Relaxed structures: NbIr5Ga4

Films of NbIr5Ga4 with (110) faces were cut to different thicknesses. Each has the bulk's composition, and bare surfaces. The in-plane lattice was held at the bulk's, and all atoms relaxed.

NbIr5Ga4 (P4/mmm), relaxed in PBEsol:
{"group": "P4/mmm", "cell": {"a": 2.915, "c": 16.591}, "sites": [["Ga", "2g", 0, 0, 0.2097], ["Ga", "2g", 0, 0, 0.4033], ["Ir", "1d", 0.5, 0.5, 0.5], ["Ir", "2h", 0.5, 0.5, 0.1142], ["Ir", "2h", 0.5, 0.5, 0.3068], ["Nb", "1a", 0, 0, 0]]}

The (110) surface of NbIr5Ga4 (P4/mmm), 4.2 Å film, relaxed in r2SCAN:
20
Lattice="16.5321 0 0 0 4.1488 0 0 0 15.0798" pbc="T T F"
Ga 3.623 2.074 6.343
Ga 6.744 2.074 6.326
Ga 9.788 2.074 6.326
Ga 12.909 2.074 6.343
Ir 8.266 0 6.549
Ir 5.216 0 6.569
Ir 11.316 0 6.569
Nb 0 2.074 6.644
Ir 1.978 0 6.71
Ir 14.554 0 6.71
Nb 0 0 8.436
Ir 1.978 2.074 8.37
Ir 14.554 2.074 8.37
Ir 5.216 2.074 8.51
Ir 8.266 2.074 8.531
Ir 11.316 2.074 8.51
Ga 3.623 0 8.737
Ga 12.909 0 8.737
Ga 6.744 0 8.754
Ga 9.788 0 8.754

The (110) surface of NbIr5Ga4 (P4/mmm), 4.2 Å film, relaxed in PBEsol:
20
Lattice="16.6012 0 0 0 4.1216 0 0 0 15.0798" pbc="T T F"
Ga 3.644 2.061 6.346
Ga 6.776 2.061 6.307
Ga 9.825 2.061 6.307
Ga 12.957 2.061 6.346
Ir 5.249 0 6.582
Ir 8.301 0 6.56
Ir 11.352 0 6.582
Nb 0 2.061 6.648
Ir 1.975 0 6.722
Ir 14.626 0 6.722
Nb 0 0 8.432
Ir 1.975 2.061 8.358
Ir 14.626 2.061 8.358
Ir 5.249 2.061 8.497
Ir 8.301 2.061 8.519
Ir 11.352 2.061 8.497
Ga 3.644 0 8.734
Ga 12.957 0 8.734
Ga 6.776 0 8.773
Ga 9.825 0 8.773

The (110) surface of NbIr5Ga4 (P4/mmm), 6.2 Å film, relaxed in r2SCAN:
30
Lattice="16.5321 0 0 0 4.1488 0 0 0 17.1597" pbc="T T F"
Ga 6.747 2.074 6.228
Ga 9.785 2.074 6.228
Ga 3.597 2.074 6.308
Ga 12.935 2.074 6.308
Ir 5.242 0 6.564
Ir 8.266 0 6.555
Ir 11.29 0 6.564
Ir 2.048 0 6.707
Ir 14.484 0 6.707
Nb 0 2.074 6.708
Nb 0 0 8.58
Ga 3.658 0 8.58
Ga 6.736 0 8.58
Ga 9.796 0 8.58
Ga 12.874 0 8.58
Ir 1.848 2.074 8.58
Ir 5.11 2.074 8.58
Ir 8.266 2.074 8.58
Ir 11.422 2.074 8.58
Ir 14.684 2.074 8.58
Ir 2.048 0 10.453
Ir 14.484 0 10.453
Nb 0 2.074 10.452
Ir 5.242 0 10.595
Ir 8.266 0 10.605
Ir 11.29 0 10.595
Ga 3.597 2.074 10.851
Ga 6.747 2.074 10.932
Ga 9.785 2.074 10.932
Ga 12.935 2.074 10.851

The (110) surface of NbIr5Ga4 (P4/mmm), 6.2 Å film, relaxed in PBEsol:
30
Lattice="16.6012 0 0 0 4.1216 0 0 0 17.1597" pbc="T T F"
Ga 6.773 2.061 6.234
Ga 9.828 2.061 6.234
Ga 3.605 2.061 6.326
Ga 12.997 2.061 6.326
Ir 5.265 0 6.575
Ir 8.301 0 6.562
Ir 11.337 0 6.575
Ir 2.036 0 6.728
Ir 14.565 0 6.728
Nb 0 2.061 6.711
Nb 0 0 8.58
Ga 3.671 0 8.58
Ga 6.766 0 8.58
Ga 9.835 0 8.58
Ga 12.93 0 8.58
Ir 1.837 2.061 8.58
Ir 5.133 2.061 8.58
Ir 8.301 2.061 8.58
Ir 11.468 2.061 8.58
Ir 14.765 2.061 8.58
Ir 2.036 0 10.432
Ir 14.565 0 10.432
Nb 0 2.061 10.449
Ir 5.265 0 10.585
Ir 8.301 0 10.598
Ir 11.337 0 10.585
Ga 3.605 2.061 10.834
Ga 12.997 2.061 10.834
Ga 6.773 2.061 10.926
Ga 9.828 2.061 10.926

The (110) surface of NbIr5Ga4 (P4/mmm), 8.3 Å film, relaxed in r2SCAN:
40
Lattice="16.5321 0 0 0 4.1488 0 0 0 19.2395" pbc="T T F"
Ga 6.739 2.074 6.161
Ga 9.793 2.074 6.161
Ga 3.569 2.074 6.268
Ga 12.963 2.074 6.268
Ir 8.266 0 6.538
Ir 5.209 0 6.555
Ir 11.323 0 6.555
Ir 1.994 0 6.693
Ir 14.538 0 6.693
Nb 0 2.074 6.746
Ga 3.601 0 8.559
Ga 6.721 0 8.551
Ga 9.811 0 8.551
Ga 12.931 0 8.559
Ir 1.903 2.074 8.612
Ir 5.132 2.074 8.609
Ir 8.266 2.074 8.608
Ir 11.4 2.074 8.609
Ir 14.629 2.074 8.612
Nb 0 0 8.653
Ir 1.903 0 10.627
Ir 5.132 0 10.63
Ir 8.266 0 10.631
Ir 11.4 0 10.63
Ir 14.629 0 10.627
Nb 0 2.074 10.586
Ga 3.601 2.074 10.681
Ga 6.721 2.074 10.688
Ga 9.811 2.074 10.688
Ga 12.931 2.074 10.681
Nb 0 0 12.493
Ir 1.994 2.074 12.547
Ir 14.538 2.074 12.547
Ir 5.209 2.074 12.684
Ir 8.266 2.074 12.701
Ir 11.323 2.074 12.684
Ga 3.569 0 12.971
Ga 12.963 0 12.971
Ga 6.739 0 13.079
Ga 9.793 0 13.079

The (110) surface of NbIr5Ga4 (P4/mmm), 8.3 Å film, relaxed in PBEsol:
40
Lattice="16.6012 0 0 0 4.1216 0 0 0 19.2395" pbc="T T F"
Ga 6.766 2.061 6.178
Ga 9.835 2.061 6.178
Ga 3.581 2.061 6.292
Ga 13.02 2.061 6.292
Ir 5.233 0 6.572
Ir 8.301 0 6.554
Ir 11.368 0 6.572
Ir 1.987 0 6.717
Ir 14.614 0 6.717
Nb 0 2.061 6.759
Ga 3.612 0 8.566
Ga 6.748 0 8.562
Ga 9.853 0 8.562
Ga 12.989 0 8.566
Ir 1.889 2.061 8.619
Ir 5.15 2.061 8.611
Ir 8.301 2.061 8.608
Ir 11.451 2.061 8.611
Ir 14.713 2.061 8.619
Nb 0 0 8.654
Ir 1.889 0 10.62
Ir 5.15 0 10.628
Ir 8.301 0 10.631
Ir 11.451 0 10.628
Ir 14.713 0 10.62
Nb 0 2.061 10.586
Ga 3.612 2.061 10.673
Ga 6.748 2.061 10.678
Ga 9.853 2.061 10.678
Ga 12.989 2.061 10.673
Nb 0 0 12.48
Ir 1.987 2.061 12.522
Ir 14.614 2.061 12.522
Ir 5.233 2.061 12.667
Ir 8.301 2.061 12.685
Ir 11.368 2.061 12.667
Ga 3.581 0 12.947
Ga 13.02 0 12.947
Ga 6.766 0 13.062
Ga 9.835 0 13.062
